Computed properties of MgBeAsH (P3m1)

MgBeAsH was derived from CaBePH (P3m1) by replacing Ca by Mg, then replacing P by As.

r2SCAN: meta-GGA DFT (our DFT code), gave the structure
PBEsol: plane-wave DFT (our DFT code), relaxed for itself
RPA@r2SCAN: random-phase approximation (VASP), at the r2SCAN geometry
MACE-MPA-0: machine-learned potential, relaxed for itself

Computing times, on virtual CPUs of a shared AMD EPYC server
Method | k-points | One run
r2SCAN (our DFT code) | 13×13×9 | 42 s on 1 CPU
r2SCAN (VASP) | 13×13×9 | not given
PBEsol (our DFT code) | 13×13×9 | 21 s on 1 CPU
MN15-L (VASP) | 13×13×9 | not given
rSCAN (GPAW) | 13×13×9 | not given
HSE12 (our DFT code) | 12×12×9 | 55 s on 4 CPUs
HSE06 (our DFT code) | 12×12×9 | 48 s on 4 CPUs
RPA@r2SCAN (VASP) | n/a | not given
MACE-MPA-0 | n/a | under 1 s on 1 CPU
One run is the wall time to compute the 4-atom cell from scratch, at fixed geometry with those k-points, plus any analysis of its bands, orbitals and charges, which differs between methods. The RPA's time for a cell covers about twenty starts of its program, on the primitive cell and several k-meshes, which count as one run.

The RPA's numerical error is about 5 meV per atom in a crystal with a clear gap and 15 in one without, or at times three times that, so it doesn't resolve smaller differences.

The crystal is trigonal (P3m1). Its primitive cell in POSCAR format:
MgBeAsH
1.0
3.6949 0 0
-1.8475 3.1999 0
0 0 4.3961
H Be As Mg
1 1 1 1
Direct
0.3333 0.6667 0.0976
0.3333 0.6667 0.4273
0.6667 0.3333 0.5749
0 0 0.987

Mg has 3 H at 2.19 Å; Be has 3 As at 2.23 and 1 H at 1.45 Å.

Property | r2SCAN | PBEsol | RPA@r2SCAN | MACE-MPA-0
Formation energy (eV/atom) | −0.318 | −0.262 | −0.322 | −0.272
Volume per atom (Å³) | 12.99 | 12.73 | n/a | 13.04
Bulk modulus (GPa) | n/a | 70 | n/a | 65
Shear modulus (GPa) | n/a | 39 | n/a | 28
Debye temperature from elasticity (K) | n/a | 468 | n/a | 398
Highest TO phonon at Γ (cm⁻¹) | 1574 | 1524 | n/a | 1528

It has no band gap in r2SCAN. It has none in HSE06 either.

At 0 K, r2SCAN finds no imaginary vibration at the zone centre.